Crystal record: TiCoSi4 (Amm2)

This crystal was built from TiVSi4 (Amm2; itself made from TiSi2 by substitution) by replacing V by Co.

Method
GPAW relaxed the cell in LDA, with GPAW's LDA PAW data sets, plane waves to 650 eV, Gaussian smearing of 0.1 eV. A copy was also relaxed with the machine-learned potential PET-OMat-S.

Computing times, on virtual CPUs of a shared server
Method | k-points | One run
LDA (GPAW) | 10×10×10 | 3.3 min on 6 CPUs
r2SCAN (VASP) | 10×10×10 | not given
PET-OMat-S | n/a | under 1 s on 1 CPU
One run is the wall time to compute the 6-atom cell from scratch, at fixed geometry with those k-points, plus any analysis of its bands, orbitals and charges, which differs between methods.

The density of states is a broadened average over interpolated bands, and can be 20% or more from the value at the Fermi level itself. The properties listed below are for a state with no moment on Co.

Properties
Property | Method and value
Formation energy (eV/atom) | LDA gives −0.377, PET-OMat-S gives −0.294
Volume per atom (Å³) | LDA gives 12.51, PET-OMat-S gives 13.16
Bulk modulus (GPa) | PET-OMat-S gives 130
Density of states at E_F (states/eV per atom) | LDA gives 0.54

It has no band gap in LDA, and the states at the Fermi level are mainly Co d and Ti d.

Stability
At 0 K, PET-OMat-S finds it unstable, with imaginary vibration in a supercell of 48 atoms (down to 35i cm⁻¹).

Structure
The crystal is orthorhombic (Amm2). Its primitive cell in POSCAR format:
TiCoSi4
1.0
0 -3.4394 0
3.5693 0 0
0 1.7197 6.1144
Si Ti Co
4 1 1
Direct
0.4451 0.5 0.8902
0.5732 0 0.1465
0.7418 0.5 0.4836
0.2363 0 0.4726
0.8972 0 0.7944
0.1063 0.5 0.2127